LuGaGe (P-6m2)

LuGaGe was derived from NdGaGe (P-6m2; itself made from NdAlSi by substitution) by replacing Nd by Lu.

The geometry is from PBE (VASP, 500 eV cutoff) under symmetry constraints. Values from the machine-learned potential MACE-MPA-0 follow a separate relaxation.

Computing times, on virtual CPUs of a shared server
Method | k-points | One run
PBE (VASP) | 9×9×8 | 42 s on 1 CPU
r2SCAN (VASP) | 9×9×8 | 2.9 min on 1 CPU
MACE-MPA-0 | n/a | under 1 s on 1 CPU
One run is the wall time to compute the 3-atom cell from scratch, at fixed geometry with those k-points, plus any analysis of its bands, orbitals and charges, which differs between methods.

A machine-learned potential finds that this structure, once disturbed, distorts and gains at least 56 meV per atom. The density of states is a broadened average over interpolated bands, and can be 20% or more from the value at the Fermi level itself. The Fermi velocity is from interpolated bands, which at times puts it 10 to 20% too low.

The crystal is hexagonal (P-6m2). Its primitive cell in POSCAR format:
LuGaGe
1.0
4.2462 0 0
-2.1231 3.6774 0
0 0 3.8538
Ga Ge Lu
1 1 1
Direct
0.6667 0.3333 0.5
0.3333 0.6667 0.5
0 0 0

Property | PBE | MACE-MPA-0
Formation energy (eV/atom) | −0.469 | −0.480
Volume per atom (Å³) | 20.06 | 19.64
Bulk modulus (GPa) | n/a | 75
Density of states at E_F (states/eV per atom) | 0.30 | n/a
Mean Fermi velocity (10⁵ m/s) | 6.3 | n/a

It has no band gap in PBE.

At 0 K, MACE-MPA-0 finds it unstable, with imaginary vibration at the zone centre (down to 72i cm⁻¹).